Computed properties of Mn3Ni3BiP2 (P-6)

Mn3Ni3BiP2 was modelled from Mn3Ni3AsP2 (P-6; itself made from MnNiP by substitution) by replacing As by Bi.

The DFT code relaxed the cell in PBE, with the DFT code's soft PAW datasets, plane waves to 420 eV, Gaussian smearing of 0.1 eV. That geometry also served for r2SCAN. A copy was also relaxed with the machine-learned potential SevenNet-l3i5.

Computing times, on virtual CPUs of a shared Intel Xeon (Granite Rapids) server
Method | k-points | One run
PBE | 6×6×9 | 2.4 min on 2 CPUs
r2SCAN | 6×6×9 | 3.1 min on 2 CPUs
SevenNet-l3i5 | n/a | under 1 s on 1 CPU
One run is the wall time to compute the 9-atom cell from scratch, at fixed geometry with those k-points, plus any analysis of its bands, orbitals and charges, which differs between methods.

The density of states is a broadened average over interpolated bands, and can be 20% or more from the value at the Fermi level itself. The formation energy's elemental references include antiferromagnetic fcc Mn and orthorhombic P. Bulk Mn3Ni3BiP2 was computed with parallel spins. At its relaxed geometry under PBE, the lower of two antiparallel starts ends within 15 meV per magnetic atom, so the true order is left open.

The crystal is hexagonal (P-6). Its primitive cell in fractional coordinates:
a, b, c = 6.201, 6.201, 3.652 Å; α, β, γ = 90°, 90°, 120°
P 0.6667 0.3333 0
P 0.3333 0.6667 0.5
Mn 0.3028 0.3926 0
Mn 0.6074 0.9102 0
Mn 0.0898 0.6972 0
Ni 0.9221 0.3665 0.5
Ni 0.6335 0.5556 0.5
Ni 0.4444 0.0779 0.5
Bi 0 0 0.5

Property | PBE | SevenNet-l3i5 | r2SCAN
Formation energy (eV/atom) | −0.226 | −0.283 | n/a
Spin moment per atom (μB) | 0.96 | n/a | 1.22
Volume per atom (Å³) | 13.51 | 13.44 | n/a
Bulk modulus (GPa) | n/a | 105 | n/a
Density of states at E_F (states/eV per atom) | 0.73 | n/a | 0.43

It has no band gap in PBE, and the states at the Fermi level are mainly Mn d and Ni d.

At 0 K, SevenNet-l3i5 finds no imaginary vibration in a supercell of 72 atoms.